Relaxed structures: Pb6CdSTe6

In Pb6CdSTe6, every Cd atom was replaced by Zn, Sn or Hg. Each began in the structure of Pb6CdSTe6, and the atoms and the lattice relaxed within its symmetry.

Pb6ZnSTe6 (R3m), unstable to distortion according to a learned potential, relaxed in r2SCAN (VASP):
{"group": "R3m", "cell": {"a": 4.467, "c": 78.557}, "sites": [["Pb", "3a", 0, 0, 0.0685], ["Pb", "3a", 0, 0, 0.2095], ["Pb", "3a", 0, 0, 0.3606], ["Pb", "3a", 0, 0, 0.6434], ["Pb", "3a", 0, 0, 0.7856], ["Pb", "3a", 0, 0, 0.9263], ["S", "3a", 0, 0, 0.7177], ["Te", "3a", 0, 0, 0.0045], ["Te", "3a", 0, 0, 0.1477], ["Te", "3a", 0, 0, 0.2874], ["Te", "3a", 0, 0, 0.4297], ["Te", "3a", 0, 0, 0.5703], ["Te", "3a", 0, 0, 0.8532], ["Zn", "3a", 0, 0, 0.4956]]}

Pb6ZnSTe6 (R3m), unstable to distortion according to a learned potential, relaxed in PBEsol (VASP):
{"group": "R3m", "cell": {"a": 4.416, "c": 76.037}, "sites": [["Pb", "3a", 0, 0, 0.0726], ["Pb", "3a", 0, 0, 0.213], ["Pb", "3a", 0, 0, 0.3553], ["Pb", "3a", 0, 0, 0.6378], ["Pb", "3a", 0, 0, 0.7897], ["Pb", "3a", 0, 0, 0.9302], ["S", "3a", 0, 0, 0.2842], ["Te", "3a", 0, 0, 0.1489], ["Te", "3a", 0, 0, 0.4312], ["Te", "3a", 0, 0, 0.5715], ["Te", "3a", 0, 0, 0.714], ["Te", "3a", 0, 0, 0.8537], ["Te", "3a", 0, 0, 0.9967], ["Zn", "3a", 0, 0, 0.5013]]}

Pb6SnSTe6 (R3m), relaxed in PBEsol (VASP):
{"group": "R3m", "cell": {"a": 4.485, "c": 76.844}, "sites": [["Pb", "3a", 0, 0, 0.0706], ["Pb", "3a", 0, 0, 0.2161], ["Pb", "3a", 0, 0, 0.3546], ["Pb", "3a", 0, 0, 0.6385], ["Pb", "3a", 0, 0, 0.7866], ["Pb", "3a", 0, 0, 0.9323], ["S", "3a", 0, 0, 0.2853], ["Sn", "3a", 0, 0, 0.5014], ["Te", "3a", 0, 0, 0.1447], ["Te", "3a", 0, 0, 0.4286], ["Te", "3a", 0, 0, 0.574], ["Te", "3a", 0, 0, 0.7127], ["Te", "3a", 0, 0, 0.8578], ["Te", "3a", 0, 0, 0.9967]]}

Pb6HgSTe6 (R3m), unstable to distortion according to a learned potential, relaxed in r2SCAN (VASP):
{"group": "R3m", "cell": {"a": 4.527, "c": 77.228}, "sites": [["Hg", "3a", 0, 0, 0.4988], ["Pb", "3a", 0, 0, 0.0689], ["Pb", "3a", 0, 0, 0.2119], ["Pb", "3a", 0, 0, 0.3618], ["Pb", "3a", 0, 0, 0.645], ["Pb", "3a", 0, 0, 0.7856], ["Pb", "3a", 0, 0, 0.9284], ["S", "3a", 0, 0, 0.7151], ["Te", "3a", 0, 0, 0.0032], ["Te", "3a", 0, 0, 0.1437], ["Te", "3a", 0, 0, 0.2867], ["Te", "3a", 0, 0, 0.4271], ["Te", "3a", 0, 0, 0.5702], ["Te", "3a", 0, 0, 0.8538]]}

Pb6HgSTe6 (R3m), unstable to distortion according to a learned potential, relaxed in PBEsol (VASP):
{"group": "R3m", "cell": {"a": 4.465, "c": 76.099}, "sites": [["Hg", "3a", 0, 0, 0.5013], ["Pb", "3a", 0, 0, 0.0717], ["Pb", "3a", 0, 0, 0.2144], ["Pb", "3a", 0, 0, 0.355], ["Pb", "3a", 0, 0, 0.6381], ["Pb", "3a", 0, 0, 0.7882], ["Pb", "3a", 0, 0, 0.9311], ["S", "3a", 0, 0, 0.2848], ["Te", "3a", 0, 0, 0.1465], ["Te", "3a", 0, 0, 0.4299], ["Te", "3a", 0, 0, 0.5728], ["Te", "3a", 0, 0, 0.7133], ["Te", "3a", 0, 0, 0.8561], ["Te", "3a", 0, 0, 0.9967]]}
